Relaxed structures: HfSn2S4Se2

Biaxial strain was applied to a sheet of HfSn2S4Se2 in its plane. Positive strain is tensile. Only the atoms relaxed in the strained cells.

A sheet of HfSn2S4Se2, relaxed in PBE (VASP):
9
Lattice="9.9494 -0.0001 0 -0.6988 3.6629 0 0 0 16.1368" pbc="T T F"
Se 2.214 0.422 6.444
Se 8.408 1.604 6.52
S 5.096 2.87 6.82
Sn 0.005 0.001 8.027
Sn 2.885 2.448 8.094
Hf 6.361 1.214 8.347
S 0.698 2.031 9.502
S 4.194 0.8 9.635
S 7.141 3.26 9.649

A sheet of HfSn2S4Se2, -2.4% biaxial strain in its plane, relaxed in PBE (VASP):
9
Lattice="9.7108 -0.0001 0 -0.682 3.5751 0 0 0 16.1368" pbc="T T F"
Se 2.167 0.413 6.412
Se 8.189 1.562 6.475
S 4.977 2.802 6.793
Sn 0.002 0 8.004
Sn 2.815 2.39 8.104
Hf 6.215 1.186 8.356
S 0.671 1.981 9.52
S 4.091 0.78 9.682
S 6.988 3.186 9.694

A sheet of HfSn2S4Se2, -1.2% biaxial strain in its plane, relaxed in PBE (VASP):
9
Lattice="9.8302 -0.0001 0 -0.6904 3.619 0 0 0 16.1368" pbc="T T F"
Se 2.191 0.418 6.428
Se 8.298 1.583 6.497
S 5.037 2.836 6.806
Sn 0.004 0.001 8.015
Sn 2.85 2.419 8.099
Hf 6.288 1.2 8.352
S 0.685 2.006 9.511
S 4.142 0.79 9.659
S 7.065 3.223 9.672

A sheet of HfSn2S4Se2, +1.2% biaxial strain in its plane, relaxed in PBE (VASP):
9
Lattice="10.069 -0.0001 0 -0.7072 3.7069 0 0 0 16.1368" pbc="T T F"
Se 2.239 0.427 6.461
Se 8.516 1.625 6.542
S 5.154 2.904 6.836
Sn 0.007 0.001 8.035
Sn 2.92 2.478 8.091
Hf 6.435 1.228 8.344
S 0.71 2.056 9.491
S 4.248 0.81 9.613
S 7.218 3.298 9.625

A sheet of HfSn2S4Se2, +2.4% biaxial strain in its plane, relaxed in PBE (VASP):
9
Lattice="10.1884 -0.0001 0 -0.7155 3.7509 0 0 0 16.1368" pbc="T T F"
Se 2.264 0.432 6.478
Se 8.623 1.645 6.563
S 5.212 2.938 6.853
Sn 0.01 0.002 8.042
Sn 2.956 2.508 8.089
Hf 6.508 1.242 8.341
S 0.721 2.081 9.48
S 4.302 0.821 9.592
S 7.294 3.335 9.601
